Magnetic moments of Rb3LiV2O7 (C2221)

The starting structure is that of K3LiP2O7 (C2221), with P replaced by V, and K replaced by Rb.

VASP relaxed the atoms and the lattice in PBE+U, with PBE PAW potentials (Li_sv, O, V_pv, Rb_sv), a 520 eV cutoff, Gaussian smearing of 0.05 eV, U = 3.25 eV on V d and 4×4×2 k-points along the computed cell's own vectors. r2SCAN was run once at that geometry, with no U, from the same starting spins. The spins are collinear and spin–orbit coupling is left out, so no moment has an orbital part. An atom's moment is the part within a sphere round it, so the atoms' moments needn't add up to the cell's.

Computing times, on virtual CPUs of a shared server
Method | k-points | Work | Runs | Total CPU time
PBE+U (VASP) | 4×4×2 | 1 cell of 26 atoms, relaxed | 4 | 4.8 h
r2SCAN (VASP) | 4×4×2 | 1 cell of 26 atoms, fixed geometry | 1 | 2.7 h
A total includes any relaxation, mostly from another method's geometry, and further runs for band edges, spin states, other properties or references, whose cells and meshes can differ.

The PBE+U formation energy is against the pure elements, each relaxed by the same method but with no U on V. It includes the fitted corrections of Wang et al. (2021) that the Materials Project uses: −0.687 eV for each O and −1.700 eV for each V. In a test on known compounds, such values lay typically 0.05 eV per atom from measured enthalpies, and over 0.18 in one case of ten. It doesn't show whether the crystal is stable against other compounds.

The crystal is orthorhombic, C2221 (No. 20), with a = 6.615 Å, b = 9.923 Å, c = 14.565 Å. These and the sites are of the conventional cell, and the computed one has 26 atoms.

Element | Site | Position | Spin moment in PBE+U (μB) | Spin moment in r2SCAN (μB)
Li | 4b | 0, 0.0089, 3/4 | 0.00 | 0.00
O | 8c | 0.3083, 0.3569, 0.3170 | 0.00 | 0.00
O | 8c | 0.1306, 0.1007, 0.3513 | 0.00 | 0.00
O | 8c | 0.0037, 0.6793, 0.0588 | 0.00 | 0.00
O | 4b | 0, 0.6132, 1/4 | 0.00 | 0.00
V | 8c | 0.3550, 0.1904, 0.3430 | 0.00 | 0.00
Rb | 4a | 0.1450, 0, 0 | 0.00 | 0.00
Rb | 8c | 0.1307, 0.3421, 0.1260 | 0.00 | 0.00

Net spin moment of the 26-atom cell: PBE+U gives 0.00 μB, r2SCAN gives 0.00 μB
Formation energy: PBE+U gives −2.401 eV/atom
Volume: PBE+U gives 18.39 Å³ per atom

In PBE+U the state given has no atom with a moment of 0.1 μB or more, and a gap at the computed k-points. Its spins started with sizes of 3 μB on V. The crystal was first relaxed from a start with parallel spins, and two other patterns of signs were then tried at that geometry. Both ended with much the same moments as the first. An order that wasn't tried may lie lower. The relaxation kept the symmetry of the atoms and their starting spins. Any distortions of under 0.02 Å were then averaged out.